Relaxed structures: IrCuAl2

In IrCuAl2, one Ir atom in 8 was replaced by Co or Au. All runs used one cell of 32 atoms, in which the atoms and the lattice relaxed.

Co substituting for Ir in IrCuAl2 (P63mc), 1 in 8, relaxed in PBEsol (VASP):
{"group": "P3m1", "cell": {"a": 8.274, "c": 7.698}, "sites": [["Al", "1a", 0, 0, 0.9323], ["Al", "1b", "1/3", "2/3", 0.21], ["Al", "1b", "1/3", "2/3", 0.7067], ["Al", "1c", "2/3", "1/3", 0.4387], ["Al", "3d", 0.1663, 0.3325, 0.4327], ["Al", "3d", 0.3344, 0.1672, 0.2065], ["Al", "3d", 0.3438, 0.1719, 0.7151], ["Al", "3d", 0.5011, 0.0021, 0.931], ["Co", "1c", "2/3", "1/3", 0.7616], ["Cu", "1a", 0, 0, 0.596], ["Cu", "1c", "2/3", "1/3", 0.0792], ["Cu", "3d", 0.1668, 0.3336, 0.0941], ["Cu", "3d", 0.5034, 0.0068, 0.5961], ["Ir", "1a", 0, 0, 0.2651], ["Ir", "3d", 0.166, 0.3321, 0.7634], ["Ir", "3d", 0.5004, 0.0009, 0.2645]]}

Au substituting for Ir in IrCuAl2 (P63mc), 1 in 8, relaxed in PBEsol (VASP):
{"group": "P3m1", "cell": {"a": 8.298, "c": 7.806}, "sites": [["Al", "1a", 0, 0, 0.4246], ["Al", "1b", "1/3", "2/3", 0.9337], ["Al", "1c", "2/3", "1/3", 0.2218], ["Al", "1c", "2/3", "1/3", 0.7008], ["Al", "3d", 0.0024, 0.5012, 0.4337], ["Al", "3d", 0.1666, 0.3331, 0.2076], ["Al", "3d", 0.1703, 0.3405, 0.7046], ["Al", "3d", 0.3524, 0.1762, 0.9376], ["Au", "1a", 0, 0, 0.7683], ["Cu", "1a", 0, 0, 0.0918], ["Cu", "1b", "1/3", "2/3", 0.5906], ["Cu", "3d", 0, 0.5, 0.0946], ["Cu", "3d", 0.3322, 0.1661, 0.5929], ["Ir", "1b", "1/3", "2/3", 0.2634], ["Ir", "3d", 0.332, 0.166, 0.2656], ["Ir", "3d", 0.5011, 0.0022, 0.7651]]}
